Crystal record: W3GeO8 (Pmmm)

W3GeO8 was modelled from Sn3GeO8 (Pmmm; itself made from SnO2 by substitution) by replacing Sn by W.

How was it computed?
Structure relaxed by r2SCAN in the program VASP. Relaxed separately: the machine-learned potential PET-MAD-S 1.6.

Computing times, on virtual CPUs of a shared Intel Xeon server
Method | k-points | One run
r2SCAN (VASP) | 11×5×5 | not given
r2SCAN (GPAW) | 11×5×5 | 4.1 min on 8 CPUs
r2SCAN+rVV10 (VASP) | 11×5×5 | not given
PET-MAD-S 1.6 | n/a | under 1 s on 1 CPU
One run is the wall time to compute the 12-atom cell from scratch, at fixed geometry with those k-points, plus any analysis of its bands, orbitals and charges, which differs between methods.

The density of states is a broadened average over interpolated bands, and can be 20% or more from the value at the Fermi level itself.

Where are the atoms?
The crystal is orthorhombic (Pmmm). Its primitive cell in POSCAR format:
W3GeO8
1.0
-2.7585 0 0
0 0 -6.914
0 -6.7911 0
O Ge W
8 1 3
Direct
0.5 0.5 0.3048
0.5 0.5 0.6952
0 0.2817 0
0 0.7183 0
0.5 0 0.7809
0.5 0 0.2191
0 0.7802 0.5
0 0.2198 0.5
0 0.5 0.5
0.5 0.5 0
0 0 0
0.5 0 0.5

What does the calculation predict?
Formation energy (eV/atom): r2SCAN gives −1.895
Volume per atom (Å³): r2SCAN gives 10.79, PET-MAD-S 1.6 gives 10.69
Bulk modulus (GPa): PET-MAD-S 1.6 gives 267
Density of states within 0.4 eV of E_F (states/eV per atom): r2SCAN gives 0.38

It has no band gap in r2SCAN, and the states at the Fermi level are mainly W d.

What is known of its stability?
At 0 K, PET-MAD-S 1.6 finds it unstable, with imaginary vibration in a supercell of 24 atoms (down to 404i cm⁻¹).